Relaxed structures: In

The outermost plane of In on both faces of a (110) film of In was replaced by Ag, Ta or W. The film has 5 atoms in its cell. They relaxed, at the in-plane lattice that an earlier step gave it.

A (110) film of In, about 13 Å thick, relaxed in PBEsol (VASP):
5
Lattice="3.2225 0 0 -1.0742 3.0382 0 0 0 23.5241" pbc="T T F"
In 1.074 1.519 6.591
In 0 0 9.205
In 1.074 1.519 11.762
In 0 0 14.319
In 1.074 1.519 16.933

A (110) film of In, about 13 Å thick, relaxed in r2SCAN (our DFT code):
5
Lattice="3.2225 0 0 -1.0742 3.0382 0 0 0 23.5241" pbc="T T F"
In 1.074 1.519 6.479
In 0 0 9.14
In 1.074 1.519 11.762
In 0 0 14.384
In 1.074 1.519 17.045

A (110) film of In, about 13 Å thick, with Ag for the outermost In, relaxed in PBEsol (VASP):
5
Lattice="3.2225 0 0 -1.0742 3.0382 0 0 0 23.3399" pbc="T T F"
Ag 1.074 1.519 6.972
In 0 0 9.054
In 1.074 1.519 11.67
In 0 0 14.286
Ag 1.074 1.519 16.368

A (110) film of In, about 13 Å thick, with Ag for the outermost In, relaxed in r2SCAN (our DFT code):
5
Lattice="3.2225 0 0 -1.0742 3.0382 0 0 0 23.3399" pbc="T T F"
Ag 1.074 1.519 6.831
In 0 0 8.968
In 1.074 1.519 11.67
In 0 0 14.372
Ag 1.074 1.519 16.509

A (110) film of In, about 13 Å thick, with Ta for the outermost In, relaxed in PBEsol (VASP):
5
Lattice="3.2225 0 0 -1.0742 3.0382 0 0 0 23.3399" pbc="T T F"
Ta 1.074 1.519 6.943
In 0 0 9.077
In 1.074 1.519 11.67
In 0 0 14.262
Ta 1.074 1.519 16.397

A (110) film of In, about 13 Å thick, with Ta for the outermost In, relaxed in r2SCAN (our DFT code):
5
Lattice="3.2225 0 0 -1.0742 3.0382 0 0 0 23.3399" pbc="T T F"
Ta 1.074 1.519 6.89
In 0 0 9.042
In 1.074 1.519 11.67
In 0 0 14.298
Ta 1.074 1.519 16.45

A (110) film of In, about 13 Å thick, with W for the outermost In, relaxed in PBEsol (VASP):
5
Lattice="3.2225 0 0 -1.0742 3.0382 0 0 0 23.3399" pbc="T T F"
W 1.074 1.519 7.026
In 0 0 9.063
In 1.074 1.519 11.67
In 0 0 14.277
W 1.074 1.519 16.314

A (110) film of In, about 13 Å thick, with W for the outermost In, relaxed in r2SCAN (our DFT code):
5
Lattice="3.2225 0 0 -1.0742 3.0382 0 0 0 23.3399" pbc="T T F"
W 1.074 1.519 6.976
In 0 0 9.027
In 1.074 1.519 11.67
In 0 0 14.313
W 1.074 1.519 16.364
